Relaxed structures: SrCl2

In SrCl2, one Sr atom in 16 was replaced by Ca, Lu or Hg. All runs used one cell of 48 atoms, in which the atoms and the lattice relaxed.

Ca substituting for Sr in SrCl2 (Fm-3m), 1 in 16, relaxed in PBEsol:
{"group": "Im-3m", "cell": {"a": 13.783}, "sites": [["Ca", "2a", 0, 0, 0], ["Cl", "16f", 0.1221, 0.1221, 0.1221], ["Cl", "48k", 0.1252, 0.1252, 0.3746], ["Sr", "6b", 0, 0, 0.5], ["Sr", "24h", 0, 0.2489, 0.2489]]}

Lu substituting for Sr in SrCl2 (Fm-3m), 1 in 16, spin-polarized, relaxed in PBEsol:
{"group": "Im-3m", "cell": {"a": 13.754}, "sites": [["Cl", "16f", 0.1186, 0.1186, 0.1186], ["Cl", "48k", 0.1253, 0.1253, 0.374], ["Lu", "2a", 0, 0, 0], ["Sr", "6b", 0, 0, 0.5], ["Sr", "24h", 0, 0.2487, 0.2487]]}

Hg substituting for Sr in SrCl2 (Fm-3m), 1 in 16, relaxed in PBEsol:
{"group": "I-43m", "cell": {"a": 13.819}, "sites": [["Cl", "8c", 0.1083, 0.1083, 0.8917], ["Cl", "8c", 0.1383, 0.1383, 0.1383], ["Cl", "24g", 0.1155, 0.376, 0.624], ["Cl", "24g", 0.1263, 0.1263, 0.636], ["Hg", "2a", 0, 0, 0], ["Sr", "6b", 0, 0, 0.5], ["Sr", "24g", 0.0056, 0.2505, 0.2505]]}
